Relaxed structures: RbBrCl2

Superlattices of RbBrCl2 and CsBrCl2 were built with (0001) interfaces. Each has n planes of Rb and then n of Cs, and n was varied. Indices refer to the conventional cell of the ordered crystal (R-3m). Each stands free: its atoms and lattice relaxed, so the two kinds of layer share one in-plane lattice. The two pure crystals are given unstrained, in the same structure.

RbBrCl2 (R-3m), relaxed in PBEsol+D3 (GPAW):
{"group": "R-3m", "cell": {"a": 5.893, "c": 11.517}, "sites": [["Br", "3b", 0, 0, 0.5], ["Cl", "6c", 0, 0, 0.2926], ["Rb", "3a", 0, 0, 0]]}

CsRbBr2Cl4 (R-3m), 1 + 1 superlattice, relaxed in PBEsol (Quantum ESPRESSO):
{"group": "R-3m", "cell": {"a": 6.052, "c": 23.285}, "sites": [["Br", "6c", 0, 0, 0.2517], ["Cl", "6c", 0, 0, 0.1492], ["Cl", "6c", 0, 0, 0.3545], ["Cs", "3a", 0, 0, 0], ["Rb", "3b", 0, 0, 0.5]]}

CsRbBr2Cl4 (R-3m), 1 + 1 superlattice, relaxed in r2SCAN (VASP):
{"group": "R-3m", "cell": {"a": 6.153, "c": 23.481}, "sites": [["Br", "6c", 0, 0, 0.2519], ["Cl", "6c", 0, 0, 0.1498], ["Cl", "6c", 0, 0, 0.3548], ["Cs", "3a", 0, 0, 0], ["Rb", "3b", 0, 0, 0.5]]}

CsRbBr2Cl4 (R-3m), 1 + 1 superlattice, relaxed in PBEsol+D3 (GPAW):
{"group": "R-3m", "cell": {"a": 6.001, "c": 23.191}, "sites": [["Br", "6c", 0, 0, 0.251], ["Cl", "6c", 0, 0, 0.1482], ["Cl", "6c", 0, 0, 0.3544], ["Cs", "3a", 0, 0, 0], ["Rb", "3b", 0, 0, 0.5]]}

CsRbBr2Cl4 (R-3m), 2 + 2 superlattice, relaxed in HSE06 (VASP):
{"group": "R-3m", "cell": {"a": 6.295, "c": 47.305}, "sites": [["Br", "3a", 0, 0, 0], ["Br", "3b", 0, 0, 0.5], ["Br", "6c", 0, 0, 0.2507], ["Cl", "6c", 0, 0, 0.0503], ["Cl", "6c", 0, 0, 0.2004], ["Cl", "6c", 0, 0, 0.3012], ["Cl", "6c", 0, 0, 0.4496], ["Cs", "6c", 0, 0, 0.1248], ["Rb", "6c", 0, 0, 0.3746]]}

CsRbBr2Cl4 (R-3m), 2 + 2 superlattice, relaxed in PBEsol (Quantum ESPRESSO):
{"group": "R-3m", "cell": {"a": 6.049, "c": 46.635}, "sites": [["Br", "3a", 0, 0, 0], ["Br", "3b", 0, 0, 0.5], ["Br", "6c", 0, 0, 0.2498], ["Cl", "6c", 0, 0, 0.0513], ["Cl", "6c", 0, 0, 0.1984], ["Cl", "6c", 0, 0, 0.3009], ["Cl", "6c", 0, 0, 0.4488], ["Cs", "6c", 0, 0, 0.3752], ["Rb", "6c", 0, 0, 0.1253]]}

CsRbBr2Cl4 (R-3m), 2 + 2 superlattice, relaxed in r2SCAN (VASP):
{"group": "R-3m", "cell": {"a": 6.151, "c": 47.043}, "sites": [["Br", "3a", 0, 0, 0], ["Br", "3b", 0, 0, 0.5], ["Br", "6c", 0, 0, 0.2494], ["Cl", "6c", 0, 0, 0.0513], ["Cl", "6c", 0, 0, 0.1982], ["Cl", "6c", 0, 0, 0.3005], ["Cl", "6c", 0, 0, 0.449], ["Cs", "6c", 0, 0, 0.3751], ["Rb", "6c", 0, 0, 0.1253]]}

CsRbBr2Cl4 (P-3m1), 3 + 3 superlattice, relaxed in PBEsol (Quantum ESPRESSO):
{"group": "P-3m1", "cell": {"a": 6.052, "c": 23.323}, "sites": [["Br", "2c", 0, 0, 0.2488], ["Br", "2d", "1/3", "2/3", 0.0819], ["Br", "2d", "1/3", "2/3", 0.5847], ["Cl", "2c", 0, 0, 0.1462], ["Cl", "2c", 0, 0, 0.3512], ["Cl", "2d", "1/3", "2/3", 0.1842], ["Cl", "2d", "1/3", "2/3", 0.4823], ["Cl", "2d", "1/3", "2/3", 0.6874], ["Cl", "2d", "1/3", "2/3", 0.9793], ["Cs", "1b", 0, 0, 0.5], ["Cs", "2d", "1/3", "2/3", 0.3323], ["Rb", "1a", 0, 0, 0], ["Rb", "2d", "1/3", "2/3", 0.8348]]}

CsRbBr2Cl4 (P-3m1), 3 + 3 superlattice, relaxed in r2SCAN (VASP):
{"group": "P-3m1", "cell": {"a": 6.151, "c": 23.511}, "sites": [["Br", "2c", 0, 0, 0.2521], ["Br", "2d", "1/3", "2/3", 0.4188], ["Br", "2d", "1/3", "2/3", 0.9146], ["Cl", "2c", 0, 0, 0.1498], ["Cl", "2c", 0, 0, 0.3545], ["Cl", "2d", "1/3", "2/3", 0.0169], ["Cl", "2d", "1/3", "2/3", 0.3167], ["Cl", "2d", "1/3", "2/3", 0.5212], ["Cl", "2d", "1/3", "2/3", 0.812], ["Cs", "1a", 0, 0, 0], ["Cs", "2d", "1/3", "2/3", 0.168], ["Rb", "1b", 0, 0, 0.5], ["Rb", "2d", "1/3", "2/3", 0.6651]]}

CsBrCl2 (R-3m), relaxed in PBEsol+D3 (GPAW):
{"group": "R-3m", "cell": {"a": 6.093, "c": 11.695}, "sites": [["Br", "3b", 0, 0, 0.5], ["Cl", "6c", 0, 0, 0.2955], ["Cs", "3a", 0, 0, 0]]}
